Relaxed structures: Pb2SeTe

Films of Pb2SeTe were cut with (010), (100) or (110) faces. Each has the bulk's composition, and bare surfaces. Indices refer to the conventional cell of the ordered crystal (Pmn21). On the cubic axes of the simpler crystal in which Se and Te aren't told apart, (010) is of the type {100}, (100) is of the type {110} and (110) is of the type {221}. The in-plane lattice was held at the bulk's, and all atoms relaxed.

The (010) surface of Pb2SeTe (Pmn21), 12.6 Å film, relaxed in HSE06:
8
Lattice="4.5609 0 0 0 4.4831 0 0 0 22.4232" pbc="T T F"
Te 1.139 0 6.464
Pb 3.42 2.242 6.734
Pb 1.146 0 9.533
Se 3.417 2.242 9.579
Se 1.136 0 12.844
Pb 3.427 2.242 12.89
Pb 1.14 0 15.689
Te 3.419 2.242 15.959

The (010) surface of Pb2SeTe (Pmn21), 12.6 Å film, relaxed in PBEsol:
8
Lattice="4.4615 0 0 0 4.4398 0 0 0 22.4232" pbc="T T F"
Te 1.115 0 6.492
Pb 3.346 2.22 6.807
Pb 1.116 0 9.588
Se 3.346 2.22 9.662
Se 1.115 0 12.761
Pb 3.347 2.22 12.835
Pb 1.115 0 15.616
Te 3.346 2.22 15.931

The (010) surface of Pb2SeTe (Pmn21), 12.6 Å film, relaxed in r2SCAN:
8
Lattice="4.5699 0 0 0 4.4914 0 0 0 22.4232" pbc="T T F"
Te 1.142 0 6.46
Pb 3.427 2.246 6.734
Pb 1.143 0 9.547
Se 3.427 2.246 9.591
Se 1.142 0 12.832
Pb 3.428 2.246 12.876
Pb 1.142 0 15.689
Te 3.427 2.246 15.963

The (100) surface of Pb2SeTe (Pmn21), 11.1 Å film, relaxed in HSE06:
20
Lattice="12.6937 0 0 0 4.5609 0 0 0 21.8818" pbc="T T F"
Te 8.136 1.14 6.364
Pb 4.369 1.141 6.555
Se 1.664 1.14 6.754
Pb 11.035 1.14 6.797
Pb 8.035 3.42 8.504
Te 4.833 3.421 8.592
Pb 1.536 3.421 8.677
Se 11.174 3.42 8.693
Se 1.741 1.141 10.941
Pb 4.479 1.141 10.941
Te 8.077 1.14 10.941
Pb 10.998 1.14 10.941
Pb 1.536 3.421 13.204
Se 11.174 3.42 13.188
Te 4.833 3.421 13.29
Pb 8.035 3.42 13.377
Se 1.664 1.14 15.128
Pb 11.035 1.14 15.085
Pb 4.369 1.141 15.327
Te 8.136 1.14 15.518

The (100) surface of Pb2SeTe (Pmn21), 11.1 Å film, relaxed in PBEsol:
20
Lattice="12.5546 0 0 0 4.4615 0 0 0 21.8818" pbc="T T F"
Te 8.02 1.115 6.39
Pb 4.354 1.116 6.572
Se 1.624 1.116 6.771
Pb 10.942 1.115 6.833
Pb 7.946 3.346 8.543
Te 4.782 3.347 8.629
Pb 1.521 3.346 8.715
Se 11.046 3.346 8.746
Se 1.683 1.116 10.941
Pb 4.458 1.116 10.941
Te 7.949 1.115 10.941
Pb 10.907 1.115 10.941
Se 11.046 3.346 13.136
Pb 1.521 3.346 13.167
Te 4.782 3.347 13.252
Pb 7.946 3.346 13.339
Pb 10.942 1.115 15.048
Se 1.624 1.116 15.111
Pb 4.354 1.116 15.31
Te 8.02 1.115 15.491

The (100) surface of Pb2SeTe (Pmn21), 11.1 Å film, relaxed in r2SCAN:
20
Lattice="12.7155 0 0 0 4.5699 0 0 0 21.8818" pbc="T T F"
Te 8.152 1.142 6.355
Pb 4.375 1.143 6.541
Se 1.663 1.143 6.755
Pb 11.063 1.142 6.793
Pb 8.044 3.427 8.501
Te 4.841 3.428 8.588
Pb 1.53 3.427 8.682
Se 11.197 3.427 8.697
Se 1.739 1.143 10.941
Pb 4.491 1.143 10.941
Te 8.09 1.142 10.941
Pb 11.026 1.142 10.941
Pb 1.53 3.427 13.199
Se 11.197 3.427 13.185
Te 4.841 3.428 13.294
Pb 8.044 3.427 13.381
Se 1.663 1.143 15.126
Pb 11.063 1.142 15.088
Pb 4.375 1.143 15.34
Te 8.152 1.142 15.527

The (110) surface of Pb2SeTe (Pmn21), 12.6 Å film, relaxed in HSE06:
24
Lattice="4.5609 0 0 0 13.4621 0 0 0 24.5133" pbc="T T F"
Te 3.421 9.799 6.164
Pb 1.14 2.761 6.895
Pb 3.421 7.059 7.361
Se 1.14 0.209 7.886
Pb 1.14 10.519 8.058
Se 3.421 3.657 8.428
Te 1.14 7.471 9.357
Pb 3.421 0.793 9.651
Te 3.421 11.22 10.677
Pb 1.14 4.427 10.78
Pb 3.421 8.241 11.875
Se 1.14 1.586 11.981
Se 3.421 5.145 12.533
Pb 1.14 11.951 12.638
Pb 3.421 2.303 13.733
Te 1.14 8.973 13.837
Pb 1.14 5.937 14.862
Te 3.421 12.722 15.156
Se 1.14 3.074 16.086
Pb 3.421 9.673 16.456
Se 3.421 6.522 16.627
Pb 1.14 13.134 17.152
Pb 3.421 3.969 17.619
Te 1.14 10.394 18.349

The (110) surface of Pb2SeTe (Pmn21), 12.6 Å film, relaxed in PBEsol:
24
Lattice="4.4615 0 0 0 13.3165 0 0 0 24.5133" pbc="T T F"
Te 3.346 9.66 6.196
Pb 1.115 2.779 6.982
Pb 3.346 6.948 7.451
Se 1.115 0.196 7.891
Pb 1.116 10.421 8.099
Se 3.346 3.686 8.544
Te 1.115 7.413 9.464
Pb 3.346 0.776 9.698
Te 3.346 11.069 10.624
Pb 1.116 4.401 10.79
Se 1.116 1.535 11.938
Pb 3.346 8.141 11.911
Se 3.346 5.123 12.575
Pb 1.115 11.833 12.603
Pb 3.346 2.257 13.724
Te 1.115 8.905 13.889
Pb 1.115 5.881 14.815
Te 3.346 12.561 15.049
Se 1.115 2.972 15.969
Pb 3.346 9.554 16.414
Se 3.346 6.462 16.622
Pb 1.115 13.026 17.062
Pb 3.346 3.878 17.531
Te 1.115 10.315 18.317

The (110) surface of Pb2SeTe (Pmn21), 12.6 Å film, relaxed in r2SCAN:
24
Lattice="4.5699 0 0 0 13.4854 0 0 0 24.5133" pbc="T T F"
Te 3.427 9.833 6.153
Pb 1.142 2.795 6.906
Pb 3.427 7.067 7.33
Se 1.142 0.22 7.866
Pb 1.142 10.551 8.053
Se 3.427 3.675 8.452
Te 1.142 7.471 9.335
Pb 3.427 0.792 9.645
Te 3.427 11.245 10.68
Pb 1.142 4.44 10.783
Pb 3.427 8.244 11.87
Se 1.142 1.584 11.97
Se 3.427 5.158 12.543
Pb 1.142 11.983 12.643
Pb 3.427 2.302 13.73
Te 1.142 8.983 13.833
Pb 1.142 5.95 14.868
Te 3.427 12.757 15.179
Se 1.142 3.067 16.061
Pb 3.427 9.677 16.461
Se 3.427 6.523 16.648
Pb 1.142 13.16 17.183
Pb 3.427 3.947 17.607
Te 1.142 10.394 18.361
